Orthorhombic Nb3V3Ru2 from first principles

Nb3V3Ru2 was built from Nb3Ru (Cmcm) by making a 1 + 1 superlattice of Nb and V (001) planes ({110} on the underlying cubic axes).

We optimised the atoms and lattice with plane-wave r2SCAN in VASP, keeping the symmetry. We then ran optB88-vdW (VASP) on the result. For comparison we relaxed it with PBEsol (GPAW) and the machine-learned potential PET-OMAD-S.

Computing times, on virtual CPUs of a shared Intel Xeon server
Method | k-points | One run
r2SCAN (VASP) | 8×7×7 | not given
r2SCAN (GPAW) | 8×7×7 | 7.1 min on 8 CPUs
PBEsol (GPAW) | 8×7×7 | 3.3 min on 4 CPUs
optB88-vdW (VASP) | 8×7×7 | not given
OFR2 (VASP) | 8×7×7 | not given
PET-OMAD-S | n/a | under 1 s on 1 CPU
One run is the wall time to compute the 8-atom cell from scratch, at fixed geometry with those k-points, plus any analysis of its bands, orbitals and charges, which differs between methods.

The density of states is a broadened average over interpolated bands, and can be 20% or more from the value at the Fermi level itself.

The crystal is orthorhombic (Amm2). Its primitive cell in extended XYZ format, in Å:
8
Lattice="0 0 -4.3691 1.7805 -5.0998 0 -5.4017 -0.0057 0" pbc="T T T"
V -4.511 -0.638 -1.092
V -3.603 -3.186 -1.092
V -1.805 -0.652 -1.092
Nb 0.896 -4.473 -3.277
Nb 0.002 -1.906 -3.277
Nb -1.821 -4.478 -3.277
Ru -0.923 -3.183 -1.092
Ru -2.72 -1.908 -3.277

Method | Formation energy (eV/atom) | Volume per atom (Å³) | Bulk modulus (GPa) | Density of states within 0.4 eV of E_F (states/eV per atom)
r2SCAN | −0.221 | 15.05 | n/a | 0.69
PBEsol | −0.179 | 14.72 | n/a | 0.73
PET-OMAD-S | −0.160 | 14.72 | 202 | n/a
optB88-vdW | n/a | n/a | n/a | 0.76

It has no band gap in r2SCAN, and the states at the Fermi level are mainly V d and Nb d.

At 0 K, PET-OMAD-S finds no imaginary vibration in a supercell of 64 atoms.